Relaxed structures: TaNb3C4

Biaxial strain was applied to TaNb3C4 in the (0001) plane. Positive strain is tensile. The atoms and the rest of the lattice relaxed, so that the only stress is the imposed one.

TaNb3C4 (P-6m2), +0.8% biaxial strain in the (0001) plane, relaxed in PBE (Quantum ESPRESSO):
{"group": "P-6m2", "cell": {"a": 3.736, "c": 8.851}, "sites": [["C", "1c", "1/3", "2/3", 0], ["C", "1d", "1/3", "2/3", 0.5], ["C", "2g", 0, 0, 0.2509], ["Nb", "1a", 0, 0, 0], ["Nb", "2h", "1/3", "2/3", 0.2495], ["Ta", "1b", 0, 0, 0.5]]}

TaNb3C4 (P-6m2), +1.6% biaxial strain in the (0001) plane, relaxed in PBE (Quantum ESPRESSO):
{"group": "P-6m2", "cell": {"a": 3.765, "c": 8.828}, "sites": [["C", "1c", "1/3", "2/3", 0], ["C", "1d", "1/3", "2/3", 0.5], ["C", "2g", 0, 0, 0.2509], ["Nb", "1a", 0, 0, 0], ["Nb", "2h", "1/3", "2/3", 0.2495], ["Ta", "1b", 0, 0, 0.5]]}

TaNb3C4 (P-6m2), +2.4% biaxial strain in the (0001) plane, relaxed in PBE (Quantum ESPRESSO):
{"group": "P-6m2", "cell": {"a": 3.795, "c": 8.803}, "sites": [["C", "1c", "1/3", "2/3", 0], ["C", "1d", "1/3", "2/3", 0.5], ["C", "2g", 0, 0, 0.251], ["Nb", "1a", 0, 0, 0], ["Nb", "2h", "1/3", "2/3", 0.2493], ["Ta", "1b", 0, 0, 0.5]]}

TaNb3C4 (P-6m2), +2.4% biaxial strain in the (0001) plane, other dimensions held, relaxed in PBE (Quantum ESPRESSO):
{"group": "P-6m2", "cell": {"a": 3.795, "c": 8.873}, "sites": [["C", "1c", "1/3", "2/3", 0], ["C", "1d", "1/3", "2/3", 0.5], ["C", "2g", 0, 0, 0.251], ["Nb", "1a", 0, 0, 0], ["Nb", "2h", "1/3", "2/3", 0.2494], ["Ta", "1b", 0, 0, 0.5]]}
